Hexagonal BaSiN2 from first principles

This crystal was built from PbSiN2 (P-6m2; itself made from BN by substitution) by replacing Pb by Ba.

Method
rev-vdW-DF2: plane-wave DFT (VASP), gave the structure
r2SCAN+rVV10: meta-GGA DFT (VASP), at the rev-vdW-DF2 geometry

Computing times, on virtual CPUs of a shared server
Method | k-points | One run
rev-vdW-DF2 (VASP) | 12×12×6 | 2.1 min on 1 CPU
r2SCAN+rVV10 (VASP) | 12×12×6 | 5.1 min on 2 CPUs
One run is the wall time to compute the 4-atom cell from scratch, at fixed geometry with those k-points, plus any analysis of its bands, orbitals and charges, which differs between methods.

A machine-learned potential finds that this structure, once disturbed, distorts and gains at least 1697 meV per atom. The density of states is a broadened average over interpolated bands, and can be 20% or more from the value at the Fermi level itself. The Fermi velocity is from interpolated bands, which at times puts it 10 to 20% too low.

Structure
Hexagonal, P-6m2 (No. 187), with a = 3.861 Å, c = 7.070 Å
N 1e (2/3, 1/3, 0), 1d (1/3, 2/3, 1/2)
Si 1b (0, 0, 1/2)
Ba 1a (0, 0, 0)

Properties
Property | Method and value
Formation energy (eV/atom) | rev-vdW-DF2 gives 1.071
Volume per atom (Å³) | rev-vdW-DF2 gives 22.82
Density of states at E_F (states/eV per atom) | rev-vdW-DF2 gives 0.44, r2SCAN+rVV10 gives 0.39
Mean Fermi velocity (10⁵ m/s) | rev-vdW-DF2 gives 5.6, r2SCAN+rVV10 gives 6.2

It has no band gap in rev-vdW-DF2. In Quantum ESPRESSO, rev-vdW-DF2 gives a formation energy of 0.930 eV/atom.

Experiment
A sample of this composition has been made, with a cell that fits Cmce (Gál et al., 2004).

Stability
In rev-vdW-DF2 it is unstable against its elements.